Relaxed structures: Cu3SbSe4

Biaxial strain was applied to Cu3SbSe4 in the (110) plane. Positive strain is tensile. The atoms and the rest of the lattice relaxed, so that the only stress is the imposed one.

Cu3SbSe4 (I-42m), relaxed in r2SCAN (VASP):
{"group": "I-42m", "cell": {"a": 5.665, "c": 11.29}, "sites": [["Cu", "2a", 0, 0, 0], ["Cu", "4d", 0, 0.5, 0.25], ["Sb", "2b", 0, 0, 0.5], ["Se", "8i", 0.2342, 0.2342, 0.1336]]}

Cu3SbSe4 (I-42m), -0.75% biaxial strain in the (110) plane, relaxed in r2SCAN (VASP):
{"group": "Fmm2", "cell": {"a": 7.952, "b": 8.069, "c": 11.207}, "sites": [["Cu", "4a", 0, 0, 0.0005], ["Cu", "8b", 0.25, 0.25, 0.2509], ["Sb", "4a", 0, 0, 0.5008], ["Se", "8c", 0, 0.2337, 0.133], ["Se", "8d", 0.2345, 0, 0.8655]]}

Cu3SbSe4 (I-42m), -0.75% biaxial strain in the (110) plane, relaxed in PBEsol (VASP):
{"group": "Fmm2", "cell": {"a": 7.905, "b": 8.029, "c": 11.114}, "sites": [["Cu", "4a", 0, 0, 0.0003], ["Cu", "8b", 0.25, 0.25, 0.2509], ["Sb", "4a", 0, 0, 0.5012], ["Se", "8c", 0, 0.2298, 0.1345], ["Se", "8d", 0.2312, 0, 0.8639]]}

Cu3SbSe4 (I-42m), -1.5% biaxial strain in the (110) plane, relaxed in r2SCAN (VASP):
{"group": "Fmm2", "cell": {"a": 7.892, "b": 8.129, "c": 11.123}, "sites": [["Cu", "4a", 0, 0, 0.9992], ["Cu", "8b", 0.25, 0.25, 0.2482], ["Sb", "4a", 0, 0, 0.4982], ["Se", "8c", 0, 0.233, 0.8676], ["Se", "8d", 0.2349, 0, 0.1355]]}

Cu3SbSe4 (I-42m), -1.5% biaxial strain in the (110) plane, relaxed in PBEsol (VASP):
{"group": "Fmm2", "cell": {"a": 7.845, "b": 8.096, "c": 11.03}, "sites": [["Cu", "4a", 0, 0, 0.9996], ["Cu", "8b", 0.25, 0.25, 0.2481], ["Sb", "4a", 0, 0, 0.4975], ["Se", "8c", 0, 0.2289, 0.8663], ["Se", "8d", 0.232, 0, 0.1371]]}

Cu3SbSe4 (I-42m), -2.25% biaxial strain in the (110) plane, relaxed in r2SCAN (VASP):
{"group": "Fmm2", "cell": {"a": 7.832, "b": 8.193, "c": 11.038}, "sites": [["Cu", "4a", 0, 0, 0.0009], ["Cu", "8b", 0.25, 0.25, 0.2529], ["Sb", "4a", 0, 0, 0.5032], ["Se", "8c", 0, 0.232, 0.1316], ["Se", "8d", 0.2355, 0, 0.8634]]}

Cu3SbSe4 (I-42m), -2.25% biaxial strain in the (110) plane, relaxed in PBEsol (VASP):
{"group": "Fmm2", "cell": {"a": 7.785, "b": 8.166, "c": 10.946}, "sites": [["Cu", "4a", 0, 0, 0.0004], ["Cu", "8b", 0.25, 0.25, 0.2529], ["Sb", "4a", 0, 0, 0.5043], ["Se", "8c", 0, 0.2277, 0.1329], ["Se", "8d", 0.2329, 0, 0.8618]]}

Cu3SbSe4 (I-42m), -2.25% biaxial strain in the (110) plane, other dimensions held, relaxed in r2SCAN (VASP):
{"group": "Fmm2", "cell": {"a": 7.832, "b": 8.012, "c": 11.038}, "sites": [["Cu", "4a", 0, 0, 0.0006], ["Cu", "8b", 0.25, 0.25, 0.2516], ["Sb", "4a", 0, 0, 0.5014], ["Se", "8c", 0, 0.2328, 0.1328], ["Se", "8d", 0.2342, 0, 0.8646]]}

Cu3SbSe4 (I-42m), -2.25% biaxial strain in the (110) plane, other dimensions held, relaxed in PBEsol (VASP):
{"group": "Fmm2", "cell": {"a": 7.785, "b": 7.965, "c": 10.946}, "sites": [["Cu", "4a", 0, 0, 0.0003], ["Cu", "8b", 0.25, 0.25, 0.2516], ["Sb", "4a", 0, 0, 0.5019], ["Se", "8c", 0, 0.229, 0.1342], ["Se", "8d", 0.2312, 0, 0.8631]]}
